Relaxed structures: ZrRu2Sn

In ZrRu2Sn, every Ru atom was replaced by Fe or Os. Each began in the structure of ZrRu2Sn, and the atoms and the lattice relaxed within its symmetry.

ZrRu2Sn (Fm-3m), relaxed in r2SCAN (VASP):
{"group": "Fm-3m", "cell": {"a": 6.439}, "sites": [["Ru", "8c", 0.25, 0.25, 0.25], ["Sn", "4b", 0, 0, 0.5], ["Zr", "4a", 0, 0, 0]]}

ZrRu2Sn (Fm-3m), relaxed in optB86b-vdW (VASP):
{"group": "Fm-3m", "cell": {"a": 6.434}, "sites": [["Ru", "8c", 0.25, 0.25, 0.25], ["Sn", "4b", 0, 0, 0.5], ["Zr", "4a", 0, 0, 0]]}

ZrRu2Sn (Fm-3m), relaxed in MS-B86bl (VASP):
{"group": "Fm-3m", "cell": {"a": 6.427}, "sites": [["Ru", "8c", 0.25, 0.25, 0.25], ["Sn", "4b", 0, 0, 0.5], ["Zr", "4a", 0, 0, 0]]}

ZrFe2Sn (Fm-3m), relaxed in MS-B86bl (VASP):
{"group": "Fm-3m", "cell": {"a": 6.201}, "sites": [["Fe", "8c", 0.25, 0.25, 0.25], ["Sn", "4b", 0, 0, 0.5], ["Zr", "4a", 0, 0, 0]]}

ZrOs2Sn (Fm-3m), relaxed in PBEsol (GPAW):
{"group": "Fm-3m", "cell": {"a": 6.431}, "sites": [["Os", "8c", 0.25, 0.25, 0.25], ["Sn", "4b", 0, 0, 0.5], ["Zr", "4a", 0, 0, 0]]}

ZrOs2Sn (Fm-3m), relaxed in optB86b-vdW (VASP):
{"group": "Fm-3m", "cell": {"a": 6.481}, "sites": [["Os", "8c", 0.25, 0.25, 0.25], ["Sn", "4b", 0, 0, 0.5], ["Zr", "4a", 0, 0, 0]]}

ZrOs2Sn (Fm-3m), relaxed in MS-B86bl (VASP):
{"group": "Fm-3m", "cell": {"a": 6.456}, "sites": [["Os", "8c", 0.25, 0.25, 0.25], ["Sn", "4b", 0, 0, 0.5], ["Zr", "4a", 0, 0, 0]]}

ZrOs2Sn (Fm-3m), relaxed in LDA (SIESTA):
{"group": "Fm-3m", "cell": {"a": 6.42}, "sites": [["Os", "8c", 0.25, 0.25, 0.25], ["Sn", "4b", 0, 0, 0.5], ["Zr", "4a", 0, 0, 0]]}

ZrFe2Sn (Fm-3m), held on the lattice of ZrRu2Sn, spin-polarized, relaxed in r2SCAN (VASP):
{"group": "Fm-3m", "cell": {"a": 6.439}, "sites": [["Fe", "8c", 0.25, 0.25, 0.25], ["Sn", "4b", 0, 0, 0.5], ["Zr", "4a", 0, 0, 0]]}

ZrFe2Sn (Fm-3m), held on the lattice of ZrRu2Sn, spin-polarized, relaxed in PBEsol (GPAW):
{"group": "Fm-3m", "cell": {"a": 6.391}, "sites": [["Fe", "8c", 0.25, 0.25, 0.25], ["Sn", "4b", 0, 0, 0.5], ["Zr", "4a", 0, 0, 0]]}

ZrFe2Sn (Fm-3m), held on the lattice of ZrRu2Sn, spin-polarized, relaxed in MS-B86bl (VASP):
{"group": "Fm-3m", "cell": {"a": 6.427}, "sites": [["Fe", "8c", 0.25, 0.25, 0.25], ["Sn", "4b", 0, 0, 0.5], ["Zr", "4a", 0, 0, 0]]}
